Relaxed structures: ZrNbN2

In ZrNbN2, one N atom in 18 was replaced by C, O or S. All runs used one cell of 36 atoms, in which the atoms and the lattice relaxed.

C substituting for N in ZrNbN2 (P-6m2), 1 in 18, relaxed in PBE:
{"group": "R3m", "cell": {"a": 9.238, "c": 16.665}, "sites": [["C", "3a", 0, 0, 0.9125], ["N", "3a", 0, 0, 0.0874], ["N", "3a", 0, 0, 0.247], ["N", "3a", 0, 0, 0.4202], ["N", "3a", 0, 0, 0.58], ["N", "3a", 0, 0, 0.7526], ["N", "18c", 0.0003, 0.3349, 0.9133], ["N", "18c", 0.0009, 0.3342, 0.7534], ["Nb", "9b", 0.2214, 0.1107, 0.1667], ["Nb", "9b", 0.222, 0.4441, 0.1664], ["Nb", "9b", 0.2222, 0.4443, 0.5007], ["Zr", "9b", 0.1104, 0.5552, 0.0005], ["Zr", "9b", 0.111, 0.222, 0.6668], ["Zr", "9b", 0.111, 0.222, 0.999]]}

O substituting for N in ZrNbN2 (P-6m2), 1 in 18, relaxed in PBE:
{"group": "R3m", "cell": {"a": 9.203, "c": 16.769}, "sites": [["N", "3a", 0, 0, 0.0867], ["N", "3a", 0, 0, 0.246], ["N", "3a", 0, 0, 0.4202], ["N", "3a", 0, 0, 0.5799], ["N", "3a", 0, 0, 0.7549], ["N", "18c", 0.0005, 0.3329, 0.4201], ["N", "18c", 0.0019, 0.3349, 0.5796], ["Nb", "9b", 0.2201, 0.4401, 0.4982], ["Nb", "9b", 0.2217, 0.1109, 0.5005], ["Nb", "9b", 0.2218, 0.4436, 0.8334], ["O", "3a", 0, 0, 0.9145], ["Zr", "9b", 0.1084, 0.5542, 0.6686], ["Zr", "9b", 0.1108, 0.2215, 0.3326], ["Zr", "9b", 0.1111, 0.5555, 0.3333]]}

S substituting for N in ZrNbN2 (P-6m2), 1 in 18, relaxed in PBE:
{"group": "R3m", "cell": {"a": 9.283, "c": 16.901}, "sites": [["N", "3a", 0, 0, 0.0895], ["N", "3a", 0, 0, 0.2468], ["N", "3a", 0, 0, 0.4201], ["N", "3a", 0, 0, 0.5793], ["N", "3a", 0, 0, 0.7503], ["N", "18c", 0.0006, 0.3334, 0.0869], ["N", "18c", 0.0013, 0.334, 0.2463], ["Nb", "9b", 0.2153, 0.4306, 0.4955], ["Nb", "9b", 0.2216, 0.1108, 0.5005], ["Nb", "9b", 0.2219, 0.1109, 0.1676], ["S", "3a", 0, 0, 0.9134], ["Zr", "9b", 0.0988, 0.5494, 0.672], ["Zr", "9b", 0.1105, 0.221, 0.3325], ["Zr", "9b", 0.1105, 0.221, 0.6657]]}
